Relaxed structures: W3Hf5Si6Ge2

A uniaxial stress strained W3Hf5Si6Ge2 along [010]. Positive strain is tensile. Indices refer to the conventional cell of the ordered crystal (Pmm2). The atoms and the rest of the lattice relaxed, so that the only stress is the imposed one.

W3Hf5Si6Ge2 (Pmm2), unstable to distortion according to a learned potential, relaxed in PBEsol (VASP):
{"group": "Pmm2", "cell": {"a": 3.21, "b": 8.104, "c": 10.139}, "sites": [["Ge", "2h", 0.5, 0.2642, 0.0622], ["Hf", "1a", 0, 0, 0.9941], ["Hf", "1b", 0, 0.5, 0.4901], ["Hf", "1c", 0.5, 0, 0.2484], ["Hf", "1c", 0.5, 0, 0.7377], ["Hf", "1d", 0.5, 0.5, 0.7391], ["Si", "2g", 0, 0.2553, 0.8148], ["Si", "2g", 0, 0.26, 0.3083], ["Si", "2h", 0.5, 0.2333, 0.5555], ["W", "1a", 0, 0, 0.483], ["W", "1b", 0, 0.5, 0.9908], ["W", "1d", 0.5, 0.5, 0.2413]]}

W3Hf5Si6Ge2 (Pmm2), unstable to distortion according to a learned potential, relaxed in LAK (VASP):
{"group": "Pmm2", "cell": {"a": 3.281, "b": 7.991, "c": 10.511}, "sites": [["Ge", "2h", 0.5, 0.2659, 0.0635], ["Hf", "1a", 0, 0, 0.9921], ["Hf", "1b", 0, 0.5, 0.4894], ["Hf", "1c", 0.5, 0, 0.2488], ["Hf", "1c", 0.5, 0, 0.7373], ["Hf", "1d", 0.5, 0.5, 0.7361], ["Si", "2g", 0, 0.2573, 0.8195], ["Si", "2g", 0, 0.2619, 0.3073], ["Si", "2h", 0.5, 0.2297, 0.5539], ["W", "1a", 0, 0, 0.4819], ["W", "1b", 0, 0.5, 0.9905], ["W", "1d", 0.5, 0.5, 0.2417]]}

W3Hf5Si6Ge2 (Pmm2), -2.4% uniaxial strain along [010], relaxed in PBEsol (VASP):
{"group": "Pmm2", "cell": {"a": 3.257, "b": 7.91, "c": 10.252}, "sites": [["Ge", "2h", 0.5, 0.2645, 0.0616], ["Hf", "1a", 0, 0, 0.9952], ["Hf", "1b", 0, 0.5, 0.4915], ["Hf", "1c", 0.5, 0, 0.2477], ["Hf", "1c", 0.5, 0, 0.7396], ["Hf", "1d", 0.5, 0.5, 0.7383], ["Si", "2g", 0, 0.2557, 0.8156], ["Si", "2g", 0, 0.26, 0.3073], ["Si", "2h", 0.5, 0.2315, 0.5553], ["W", "1a", 0, 0, 0.482], ["W", "1b", 0, 0.5, 0.9905], ["W", "1d", 0.5, 0.5, 0.2418]]}

W3Hf5Si6Ge2 (Pmm2), -1.2% uniaxial strain along [010], relaxed in PBEsol (VASP):
{"group": "Pmm2", "cell": {"a": 3.231, "b": 8.007, "c": 10.203}, "sites": [["Ge", "2h", 0.5, 0.2644, 0.0621], ["Hf", "1a", 0, 0, 0.9945], ["Hf", "1b", 0, 0.5, 0.4908], ["Hf", "1c", 0.5, 0, 0.2479], ["Hf", "1c", 0.5, 0, 0.7386], ["Hf", "1d", 0.5, 0.5, 0.7385], ["Si", "2g", 0, 0.2556, 0.8153], ["Si", "2g", 0, 0.2601, 0.3079], ["Si", "2h", 0.5, 0.2324, 0.5554], ["W", "1a", 0, 0, 0.4823], ["W", "1b", 0, 0.5, 0.9906], ["W", "1d", 0.5, 0.5, 0.2415]]}

W3Hf5Si6Ge2 (Pmm2), +1.2% uniaxial strain along [010], relaxed in PBEsol (VASP):
{"group": "Pmm2", "cell": {"a": 3.188, "b": 8.202, "c": 10.09}, "sites": [["Ge", "2h", 0.5, 0.2639, 0.0621], ["Hf", "1a", 0, 0, 0.9934], ["Hf", "1b", 0, 0.5, 0.4893], ["Hf", "1c", 0.5, 0, 0.2487], ["Hf", "1c", 0.5, 0, 0.7368], ["Hf", "1d", 0.5, 0.5, 0.7395], ["Si", "2g", 0, 0.2552, 0.8148], ["Si", "2g", 0, 0.26, 0.3089], ["Si", "2h", 0.5, 0.2343, 0.5557], ["W", "1a", 0, 0, 0.4838], ["W", "1b", 0, 0.5, 0.9911], ["W", "1d", 0.5, 0.5, 0.2405]]}

W3Hf5Si6Ge2 (Pmm2), +2.4% uniaxial strain along [010], relaxed in PBEsol (VASP):
{"group": "Pmm2", "cell": {"a": 3.165, "b": 8.299, "c": 10.056}, "sites": [["Ge", "2h", 0.5, 0.2636, 0.0624], ["Hf", "1a", 0, 0, 0.9925], ["Hf", "1b", 0, 0.5, 0.4883], ["Hf", "1c", 0.5, 0, 0.2487], ["Hf", "1c", 0.5, 0, 0.7357], ["Hf", "1d", 0.5, 0.5, 0.7394], ["Si", "2g", 0, 0.2552, 0.8147], ["Si", "2g", 0, 0.2597, 0.31], ["Si", "2h", 0.5, 0.2352, 0.556], ["W", "1a", 0, 0, 0.4843], ["W", "1b", 0, 0.5, 0.9913], ["W", "1d", 0.5, 0.5, 0.2396]]}

W3Hf5Si6Ge2 (Pmm2), +2.4% uniaxial strain along [010], relaxed in LAK (VASP):
{"group": "Pmm2", "cell": {"a": 3.243, "b": 8.18, "c": 10.389}, "sites": [["Ge", "2h", 0.5, 0.2656, 0.0636], ["Hf", "1a", 0, 0, 0.9913], ["Hf", "1b", 0, 0.5, 0.488], ["Hf", "1c", 0.5, 0, 0.2496], ["Hf", "1c", 0.5, 0, 0.7359], ["Hf", "1d", 0.5, 0.5, 0.7374], ["Si", "2g", 0, 0.257, 0.8182], ["Si", "2g", 0, 0.2617, 0.3078], ["Si", "2h", 0.5, 0.2314, 0.5543], ["W", "1a", 0, 0, 0.4835], ["W", "1b", 0, 0.5, 0.9912], ["W", "1d", 0.5, 0.5, 0.2413]]}

W3Hf5Si6Ge2 (Pmm2), +2.4% uniaxial strain along [010], other dimensions held, relaxed in PBEsol (VASP):
{"group": "Pmm2", "cell": {"a": 3.209, "b": 8.299, "c": 10.139}, "sites": [["Ge", "2h", 0.5, 0.2644, 0.0622], ["Hf", "1a", 0, 0, 0.9932], ["Hf", "1b", 0, 0.5, 0.4885], ["Hf", "1c", 0.5, 0, 0.2495], ["Hf", "1c", 0.5, 0, 0.7362], ["Hf", "1d", 0.5, 0.5, 0.7398], ["Si", "2g", 0, 0.2556, 0.8152], ["Si", "2g", 0, 0.2604, 0.3088], ["Si", "2h", 0.5, 0.234, 0.5553], ["W", "1a", 0, 0, 0.484], ["W", "1b", 0, 0.5, 0.9915], ["W", "1d", 0.5, 0.5, 0.2401]]}
